Orthorhombic Nb2V3Cr from first principles

Nb2V3Cr was built from V5Cr (Cmmm) by replacing 40% of the V by Nb in an ordered pattern.

How was it computed?
Structure relaxed by r2SCAN in a DFT program. Relaxed separately: PBEsol and the machine-learned potential PET-OMat-S.

Computing times, on virtual CPUs of a shared AMD EPYC server
Method | k-points | One run
r2SCAN | 9×9×12 | 85 s on 1 CPU
PBEsol | 9×9×12 | 52 s on 1 CPU
r2SCAN (second run) | 9×9×12 | 1.9 min on 1 CPU
PET-OMat-S | n/a | under 1 s on 1 CPU
One run is the wall time to compute the 6-atom cell from scratch, at fixed geometry with those k-points, plus any analysis of its bands, orbitals and charges, which differs between methods.

The properties listed below are for a state with no moment on Cr. The density of states is a broadened average over interpolated bands, and can be 20% or more from the value at the Fermi level itself.

Where are the atoms?
{"space_group": "Cmmm (No. 65)", "abc_angstrom": [4.476, 12.656, 3.087], "angles": [90, 90, 90], "sites": [["V", "2a", 0, 0, 0], ["Nb", "4i", 0, 0.3404, 0], ["V", "4j", 0, 0.1584, 0.5], ["Cr", "2c", 0, 0.5, 0.5]]}

What does the calculation predict?
Property | Method and value
Formation energy (eV/atom) | r2SCAN gives 0.099, PBEsol gives 0.053, PET-OMat-S gives 0.063
Volume per atom (Å³) | r2SCAN gives 14.57, PBEsol gives 14.22, PET-OMat-S gives 14.83
Bulk modulus (GPa) | PBEsol gives 195, PET-OMat-S gives 173
Density of states within 0.4 eV of E_F (states/eV per atom) | r2SCAN gives 1.35, PBEsol gives 1.39
Shear modulus (GPa) | PBEsol gives 35, PET-OMat-S gives 15
Debye temperature from elasticity (K) | PBEsol gives 301, PET-OMat-S gives 200

It has no band gap in r2SCAN.

What is known of its stability?
At 0 K, r2SCAN finds no imaginary vibration at the zone centre. In r2SCAN it is unstable against its elements.